Relaxed structures: PtNi2CuAl6

Films of PtNi2CuAl6 with (11-20) faces were cut to different thicknesses. Each has the bulk's composition, and bare surfaces. The in-plane lattice was held at the bulk's, and all atoms relaxed.

The (11-20) surface of PtNi2CuAl6 (P3m1), 4.1 Å film, relaxed in r2SCAN:
20
Lattice="9.9427 0 0 0 7.0982 0 0 0 15.0468" pbc="T T F"
Al 0.056 3.565 6.422
Pt 0.741 1.145 6.48
Al 4.934 3.54 6.488
Cu 9.182 5.947 6.451
Al 3.278 1.107 6.569
Ni 5.701 1.152 6.621
Al 8.134 1.179 6.551
Al 1.807 5.926 6.566
Ni 4.243 5.927 6.602
Al 6.668 6.004 6.629
Ni 4.243 2.378 8.445
Al 6.668 2.455 8.417
Ni 5.701 4.701 8.426
Al 1.807 2.377 8.48
Al 3.278 4.656 8.478
Al 8.134 4.728 8.496
Al 0.056 0.016 8.625
Cu 9.182 2.398 8.596
Pt 0.741 4.694 8.567
Al 4.934 7.089 8.559

The (11-20) surface of PtNi2CuAl6 (P3m1), 4.1 Å film, relaxed in PBEsol:
20
Lattice="9.9366 0 0 0 7.0882 0 0 0 15.0468" pbc="T T F"
Al 0.051 3.555 6.398
Pt 0.735 1.135 6.495
Al 8.123 1.187 6.537
Al 4.932 3.537 6.464
Cu 9.18 5.945 6.461
Al 3.273 1.104 6.553
Ni 5.694 1.151 6.636
Al 1.811 5.911 6.559
Ni 4.245 5.921 6.618
Al 6.67 5.995 6.611
Ni 4.245 2.377 8.429
Al 6.67 2.451 8.436
Ni 5.694 4.695 8.411
Al 1.811 2.367 8.487
Al 3.273 4.648 8.493
Al 8.123 4.732 8.51
Al 0.051 0.011 8.649
Cu 9.18 2.401 8.586
Pt 0.735 4.679 8.552
Al 4.932 7.081 8.583

The (11-20) surface of PtNi2CuAl6 (P3m1), 6.1 Å film, relaxed in r2SCAN:
30
Lattice="9.9427 0 0 0 7.0982 0 0 0 17.0935" pbc="T T F"
Al 0.096 3.555 6.345
Al 3.278 1.115 6.548
Pt 0.724 1.168 6.549
Al 8.105 1.162 6.49
Al 4.971 3.551 6.538
Cu 9.179 5.913 6.488
Al 1.84 5.956 6.504
Ni 5.684 1.186 6.641
Ni 4.258 5.91 6.638
Al 6.655 6.001 6.588
Al 1.824 2.336 8.547
Ni 4.233 2.389 8.547
Al 6.663 2.37 8.547
Cu 9.133 2.424 8.547
Pt 0.744 4.665 8.547
Al 3.285 4.719 8.547
Ni 5.725 4.707 8.547
Al 8.11 4.747 8.547
Al 4.941 7.097 8.547
Al 9.928 7.08 8.547
Al 3.278 1.115 10.546
Pt 0.724 1.168 10.544
Ni 5.684 1.186 10.452
Ni 4.258 5.91 10.455
Al 6.655 6.001 10.505
Al 8.105 1.162 10.603
Al 4.971 3.551 10.555
Cu 9.179 5.913 10.606
Al 1.84 5.956 10.589
Al 0.096 3.555 10.749

The (11-20) surface of PtNi2CuAl6 (P3m1), 6.1 Å film, relaxed in PBEsol:
30
Lattice="9.9366 0 0 0 7.0882 0 0 0 17.0935" pbc="T T F"
Al 0.088 3.551 6.335
Al 3.275 1.116 6.542
Pt 0.721 1.162 6.549
Al 8.099 1.173 6.481
Al 4.971 3.545 6.528
Al 1.84 5.942 6.507
Cu 9.176 5.909 6.482
Ni 5.68 1.186 6.642
Ni 4.258 5.9 6.641
Al 6.657 5.993 6.589
Al 4.937 0 8.547
Al 1.824 2.327 8.547
Ni 4.237 2.387 8.547
Al 6.666 2.362 8.547
Cu 9.14 2.421 8.547
Pt 0.737 4.657 8.547
Al 3.28 4.71 8.547
Ni 5.717 4.698 8.547
Al 8.105 4.738 8.547
Al 9.906 7.069 8.547
Pt 0.721 1.162 10.544
Ni 5.68 1.186 10.451
Ni 4.258 5.9 10.453
Al 6.657 5.993 10.505
Al 3.275 1.116 10.551
Al 8.099 1.173 10.613
Al 4.971 3.545 10.566
Al 1.84 5.942 10.586
Cu 9.176 5.909 10.611
Al 0.088 3.551 10.759

The (11-20) surface of PtNi2CuAl6 (P3m1), 8.2 Å film, relaxed in r2SCAN:
40
Lattice="9.9427 0 0 0 7.0982 0 0 0 19.1403" pbc="T T F"
Al 0.089 3.56 6.348
Al 3.292 1.097 6.532
Pt 0.731 1.169 6.503
Al 8.105 1.174 6.488
Al 1.841 5.935 6.478
Cu 9.189 5.913 6.461
Al 4.959 3.555 6.562
Al 6.645 6.012 6.569
Ni 5.677 1.174 6.656
Ni 4.266 5.918 6.652
Al 1.834 2.356 8.484
Al 6.662 2.364 8.54
Al 3.28 4.737 8.536
Al 8.1 4.734 8.477
Al 0.031 7.088 8.497
Ni 4.24 2.37 8.578
Cu 9.131 2.399 8.569
Pt 0.741 4.696 8.594
Ni 5.715 4.732 8.584
Al 4.955 7.097 8.598
Pt 0.741 1.147 10.546
Al 4.955 3.548 10.543
Al 3.28 1.188 10.604
Ni 5.715 1.183 10.557
Al 0.031 3.539 10.643
Ni 4.24 5.919 10.562
Al 6.662 5.914 10.601
Cu 9.131 5.948 10.571
Al 8.1 1.184 10.663
Al 1.834 5.905 10.657
Ni 4.266 2.369 12.488
Ni 5.677 4.724 12.484
Al 4.959 0.006 12.578
Al 6.645 2.463 12.572
Al 3.292 4.647 12.608
Pt 0.731 4.718 12.637
Al 1.841 2.386 12.663
Cu 9.189 2.363 12.679
Al 8.105 4.723 12.653
Al 0.089 0.011 12.792

The (11-20) surface of PtNi2CuAl6 (P3m1), 8.2 Å film, relaxed in PBEsol:
40
Lattice="9.9366 0 0 0 7.0882 0 0 0 19.1403" pbc="T T F"
Al 0.084 3.556 6.34
Al 3.289 1.099 6.53
Pt 0.729 1.163 6.505
Al 8.099 1.186 6.484
Al 1.841 5.921 6.482
Cu 9.185 5.909 6.459
Al 4.959 3.549 6.553
Al 6.647 6.004 6.569
Ni 5.674 1.174 6.66
Ni 4.266 5.91 6.656
Al 1.834 2.349 8.487
Al 6.664 2.36 8.546
Al 3.277 4.728 8.541
Al 8.095 4.726 8.479
Al 0.014 7.076 8.501
Ni 4.241 2.367 8.576
Cu 9.134 2.395 8.564
Pt 0.736 4.687 8.591
Ni 5.708 4.724 8.582
Al 4.953 7.087 8.6
Pt 0.736 1.143 10.549
Al 4.953 3.543 10.541
Al 3.277 1.183 10.599
Ni 5.708 1.18 10.558
Al 0.014 3.532 10.64
Ni 4.241 5.911 10.565
Al 6.664 5.904 10.594
Cu 9.134 5.939 10.576
Al 8.095 1.182 10.661
Al 1.834 5.893 10.653
Ni 4.266 2.366 12.484
Ni 5.674 4.718 12.48
Al 4.959 0.005 12.587
Al 6.647 2.46 12.571
Al 3.289 4.643 12.61
Pt 0.729 4.707 12.635
Al 1.841 2.376 12.658
Cu 9.185 2.365 12.681
Al 8.099 4.73 12.656
Al 0.084 0.012 12.801
